Computed properties of La3ScSb5 (P63/mcm)

La3ScSb5 was built from La3TiSb5 (P63/mcm) by replacing Ti by Sc.

We optimised the atoms and lattice with plane-wave PBEsol in VASP, keeping the symmetry. We then ran r2SCAN (VASP) on the result. For comparison we relaxed it with the machine-learned potential PET-OMat-S.

Computing times, on virtual CPUs of a shared Intel Xeon server
Method | k-points | One run
PBEsol (VASP) | 4×4×5 | 4.1 min on 12 CPUs
r2SCAN (VASP) | 4×4×5 | 14 min on 4 CPUs
PET-OMat-S | n/a | under 1 s on 1 CPU
One run is the wall time to compute the 18-atom cell from scratch, at fixed geometry with those k-points, plus any analysis of its bands, orbitals and charges, which differs between methods.

In a related crystal, the density of states within 0.4 eV of E_F still moved on a denser k-mesh. The density of states is a broadened average over interpolated bands, and can be 20% or more from the value at the Fermi level itself. A review of the runs doubts the density of states from PBEsol (VASP) and r2SCAN (VASP), as the k-mesh, or the interpolation on it, may be too coarse.

data_La3ScSb5
_symmetry_space_group_name_H-M 'P63/mcm'
_symmetry_Int_Tables_number 193
_cell_length_a 9.514
_cell_length_b 9.514
_cell_length_c 6.302
_cell_angle_alpha 90
_cell_angle_beta 90
_cell_angle_gamma 120
loop_
_atom_site_label
_atom_site_fract_x
_atom_site_fract_y
_atom_site_fract_z
Sc1 0 0 0
Sb1 0.3333 0.6667 0
Sb2 0 0.7403 0.25
La1 0 0.3823 0.25

At 0 K, PET-OMat-S finds a vibration that is very soft or unstable.

Formation energy (eV/atom): PBEsol gives −1.129, PET-OMat-S gives −1.092
Volume per atom (Å³): PBEsol gives 27.44, PET-OMat-S gives 28.61
Bulk modulus (GPa): PET-OMat-S gives 59
Density of states within 0.4 eV of E_F (states/eV per atom): PBEsol gives 0.39, r2SCAN gives 0.33

It has no band gap in PBEsol.